Relaxed structures: In3GaSb4

One point defect at a time was put into In3GaSb4: Ga vacancy; In vacancy (site 2 of 2). The perfect cell has 40 atoms. Its lattice was held, and the atoms relaxed.

In3GaSb4 (I-42m), relaxed in r2SCAN+D3(BJ)-ATM (our DFT code):
{"group": "I-42m", "cell": {"a": 6.423, "c": 12.83}, "sites": [["Ga", "2b", 0, 0, 0.5], ["In", "2a", 0, 0, 0], ["In", "4d", 0, 0.5, 0.25], ["Sb", "8i", 0.2385, 0.2385, 0.3795]]}

In3GaSb4 (I-42m), relaxed in LDA (CP2K):
{"group": "I-42m", "cell": {"a": 6.361, "c": 12.715}, "sites": [["Ga", "2b", 0, 0, 0.5], ["In", "2a", 0, 0, 0], ["In", "4d", 0, 0.5, 0.25], ["Sb", "8i", 0.2388, 0.2388, 0.3794]]}

A neutral Ga vacancy in In3GaSb4 (I-42m), 40-atom cell, relaxed in r2SCAN (our DFT code):
{"group": "I-4", "cell": {"a": 14.424, "c": 12.886}, "sites": [["Ga", "8g", 0.0999, 0.3011, 0.9992], ["In", "2a", 0, 0, 0], ["In", "2c", 0, 0.5, 0.25], ["In", "2d", 0, 0.5, 0.75], ["In", "8g", 0.0932, 0.802, 0.2541], ["In", "8g", 0.0991, 0.2928, 0.495], ["In", "8g", 0.1034, 0.806, 0.746], ["Sb", "8g", 0.0425, 0.1256, 0.3917], ["Sb", "8g", 0.0451, 0.6527, 0.1204], ["Sb", "8g", 0.0516, 0.1573, 0.8778], ["Sb", "8g", 0.0554, 0.6496, 0.6209], ["Sb", "8g", 0.2434, 0.2542, 0.1212]]}

A neutral Ga vacancy in In3GaSb4 (I-42m), 40-atom cell, relaxed in PBEsol (our DFT code):
{"group": "I-4", "cell": {"a": 14.349, "c": 12.826}, "sites": [["Ga", "8g", 0.0993, 0.8012, 0.7494], ["In", "2a", 0, 0, 0], ["In", "2b", 0, 0, 0.5], ["In", "2d", 0, 0.5, 0.75], ["In", "8g", 0.0919, 0.3028, 0.006], ["In", "8g", 0.0997, 0.7912, 0.2446], ["In", "8g", 0.1033, 0.3077, 0.4938], ["Sb", "8g", 0.0407, 0.6206, 0.1475], ["Sb", "8g", 0.0462, 0.153, 0.871], ["Sb", "8g", 0.0515, 0.657, 0.6268], ["Sb", "8g", 0.0549, 0.15, 0.3704], ["Sb", "8g", 0.2427, 0.7537, 0.8723]]}

A neutral Ga vacancy in In3GaSb4 (I-42m), 40-atom cell, relaxed in r2SCAN+D3(BJ)-ATM (our DFT code):
{"group": "I-4", "cell": {"a": 14.361, "c": 12.83}, "sites": [["Ga", "8g", 0.0997, 0.3011, 0.9993], ["In", "2a", 0, 0, 0], ["In", "2c", 0, 0.5, 0.25], ["In", "2d", 0, 0.5, 0.75], ["In", "8g", 0.0928, 0.8024, 0.2547], ["In", "8g", 0.0993, 0.2924, 0.4947], ["In", "8g", 0.1035, 0.8064, 0.7454], ["Sb", "8g", 0.042, 0.1242, 0.3933], ["Sb", "8g", 0.0453, 0.653, 0.1207], ["Sb", "8g", 0.0516, 0.1574, 0.8776], ["Sb", "8g", 0.0553, 0.6497, 0.6207], ["Sb", "8g", 0.2432, 0.2541, 0.1214]]}

A neutral Ga vacancy in In3GaSb4 (I-42m), 40-atom cell, relaxed in LDA (CP2K):
{"group": "I-4", "cell": {"a": 14.225, "c": 12.715}, "sites": [["Ga", "8g", 0.0995, 0.3012, 0.9994], ["In", "2a", 0, 0, 0], ["In", "2c", 0, 0.5, 0.25], ["In", "2d", 0, 0.5, 0.75], ["In", "8g", 0.0924, 0.8027, 0.2556], ["In", "8g", 0.0995, 0.2919, 0.4944], ["In", "8g", 0.1034, 0.8072, 0.7444], ["Sb", "8g", 0.0411, 0.1219, 0.396], ["Sb", "8g", 0.0459, 0.6532, 0.1212], ["Sb", "8g", 0.0515, 0.157, 0.877], ["Sb", "8g", 0.0549, 0.6499, 0.6206], ["Sb", "8g", 0.2431, 0.2537, 0.1219]]}

A neutral In vacancy (site 2 of 2) in In3GaSb4 (I-42m), 40-atom cell, relaxed in r2SCAN (our DFT code):
{"group": "I-4", "cell": {"a": 14.424, "c": 12.886}, "sites": [["Ga", "2d", 0, 0.5, 0.75], ["Ga", "8g", 0.0944, 0.8025, 0.2545], ["In", "2a", 0, 0, 0], ["In", "2c", 0, 0.5, 0.25], ["In", "8g", 0.0985, 0.3022, 0.0002], ["In", "8g", 0.0998, 0.2901, 0.4959], ["In", "8g", 0.1017, 0.8064, 0.7444], ["Sb", "8g", 0.0354, 0.1302, 0.3849], ["Sb", "8g", 0.0454, 0.6452, 0.6292], ["Sb", "8g", 0.0561, 0.6572, 0.1303], ["Sb", "8g", 0.0565, 0.1488, 0.8699], ["Sb", "8g", 0.2422, 0.7509, 0.3687]]}

A neutral In vacancy (site 2 of 2) in In3GaSb4 (I-42m), 40-atom cell, relaxed in PBEsol (our DFT code):
{"group": "I-4", "cell": {"a": 14.349, "c": 12.826}, "sites": [["Ga", "2d", 0, 0.5, 0.75], ["Ga", "8g", 0.0935, 0.8035, 0.2569], ["In", "2a", 0, 0, 0], ["In", "2c", 0, 0.5, 0.25], ["In", "8g", 0.098, 0.3023, 0.0004], ["In", "8g", 0.1005, 0.2893, 0.4949], ["In", "8g", 0.1016, 0.8078, 0.7422], ["Sb", "8g", 0.034, 0.1255, 0.3907], ["Sb", "8g", 0.0449, 0.6455, 0.6285], ["Sb", "8g", 0.0563, 0.1487, 0.8691], ["Sb", "8g", 0.0565, 0.6579, 0.1313], ["Sb", "8g", 0.2431, 0.7502, 0.368]]}

A neutral In vacancy (site 2 of 2) in In3GaSb4 (I-42m), 40-atom cell, relaxed in r2SCAN+D3(BJ)-ATM (our DFT code):
{"group": "I-4", "cell": {"a": 14.361, "c": 12.83}, "sites": [["Ga", "2d", 0, 0.5, 0.75], ["Ga", "8g", 0.0941, 0.8028, 0.2552], ["In", "2a", 0, 0, 0], ["In", "2c", 0, 0.5, 0.25], ["In", "8g", 0.0983, 0.3023, 0.0002], ["In", "8g", 0.1, 0.2898, 0.4956], ["In", "8g", 0.1017, 0.8069, 0.7438], ["Sb", "8g", 0.0349, 0.1288, 0.3866], ["Sb", "8g", 0.0452, 0.6452, 0.6291], ["Sb", "8g", 0.0563, 0.6574, 0.1306], ["Sb", "8g", 0.0565, 0.1487, 0.8697], ["Sb", "8g", 0.2424, 0.7506, 0.3685]]}

A neutral In vacancy (site 2 of 2) in In3GaSb4 (I-42m), 40-atom cell, relaxed in LDA (CP2K):
{"group": "I-4", "cell": {"a": 14.225, "c": 12.715}, "sites": [["Ga", "2d", 0, 0.5, 0.75], ["Ga", "8g", 0.0936, 0.8034, 0.2566], ["In", "2a", 0, 0, 0], ["In", "2c", 0, 0.5, 0.25], ["In", "8g", 0.0981, 0.3022, 0.0004], ["In", "8g", 0.1004, 0.2897, 0.495], ["In", "8g", 0.1017, 0.8075, 0.7427], ["Sb", "8g", 0.0344, 0.1263, 0.39], ["Sb", "8g", 0.045, 0.6455, 0.6285], ["Sb", "8g", 0.0563, 0.1487, 0.8692], ["Sb", "8g", 0.0563, 0.6578, 0.1312], ["Sb", "8g", 0.243, 0.7504, 0.3683]]}
